Tetragonal Hf4NbN4 from first principles

The starting structure is a calculated one from the Alexandria database (agm006035027).

We optimised the atoms and lattice with plane-wave r2SCAN in our DFT code, keeping the symmetry. For comparison we relaxed it with PBEsol (our DFT code) and the machine-learned potential MACE-MPA-0.

Computing times, on virtual CPUs of a shared AMD EPYC server
Method | k-points | One run
r2SCAN (our DFT code) | 8×8×8 | 83 s on 1 CPU
r2SCAN (VASP) | 8×8×8 | not given
PBEsol (our DFT code) | 8×8×8 | 44 s on 1 CPU
r2SCAN+rVV10 (our DFT code) | 8×8×8 | 46 s on 1 CPU
HSE06 (our DFT code) | 8×8×8 | 60 s on 12 CPUs
HSEsol (our DFT code) | 8×8×8 | 50 s on 12 CPUs
MACE-MPA-0 | n/a | under 1 s on 1 CPU
One run is the wall time to compute the 9-atom cell from scratch, at fixed geometry with those k-points, plus any analysis of its bands, orbitals and charges, which differs between methods.

The density of states is a broadened average over interpolated bands, and can be 20% or more from the value at the Fermi level itself.

{"space_group": "I4/m (No. 87)", "abc_angstrom": [7.05, 7.05, 4.551], "angles": [90, 90, 90], "sites": [["N", "8h", 0.3041, 0.0993, 0], ["Nb", "2a", 0, 0, 0], ["Hf", "8h", 0.1995, 0.3981, 0]]}

Property | Method and value
Formation energy (eV/atom) | r2SCAN gives −1.656, PBEsol gives −1.654, MACE-MPA-0 gives −1.561
Volume per atom (Å³) | r2SCAN gives 12.56, PBEsol gives 12.35, MACE-MPA-0 gives 12.68
Bulk modulus (GPa) | PBEsol gives 256, MACE-MPA-0 gives 248
Density of states at E_F (states/eV per atom) | r2SCAN gives 0.30, PBEsol gives 0.32
Shear modulus (GPa) | PBEsol gives 150, MACE-MPA-0 gives 115
Debye temperature from elasticity (K) | PBEsol gives 488, MACE-MPA-0 gives 431
Highest phonon at Γ (cm⁻¹) | PBEsol gives 587, MACE-MPA-0 gives 511

It has no band gap in r2SCAN, and the states at the Fermi level are mainly Hf d and Nb d. It has none in HSE06 or HSEsol either.

At 0 K, PBEsol finds no imaginary vibration at the zone centre.